Relaxed structures: MnO

One point defect at a time was put into strained MnO: O vacancy; Mn vacancy. The perfect cell has 28 atoms. Its lattice was held, and the atoms relaxed.

A neutral O vacancy in MnO (R-3m), under -3.6% of biaxial strain in the (0001) plane, 28-atom cell, spin-polarized, relaxed in PBEsol (Quantum ESPRESSO):
{"group": "R-3", "cell": {"a": 8.026, "c": 15.203}, "sites": [["Mn", "6c", 0, 0, 0.2532], ["Mn", "18f", 0.0446, 0.821, 0.4227], ["Mn", "18f", 0.0549, 0.8125, 0.9183], ["O", "3a", 0, 0, 0], ["O", "18f", 0.0425, 0.8045, 0.6655], ["O", "18f", 0.0546, 0.8104, 0.1661]]}

A neutral Mn vacancy in MnO (R-3m), under -3.6% of biaxial strain in the (0001) plane, 28-atom cell, spin-polarized, relaxed in PBEsol (Quantum ESPRESSO):
{"group": "R-3", "cell": {"a": 8.026, "c": 15.203}, "sites": [["Mn", "3b", 0, 0, 0.5], ["Mn", "18f", 0.051, 0.815, 0.1599], ["Mn", "18f", 0.0565, 0.8067, 0.6723], ["O", "6c", 0, 0, 0.2424], ["O", "18f", 0.038, 0.8045, 0.4143], ["O", "18f", 0.0399, 0.7828, 0.9069]]}
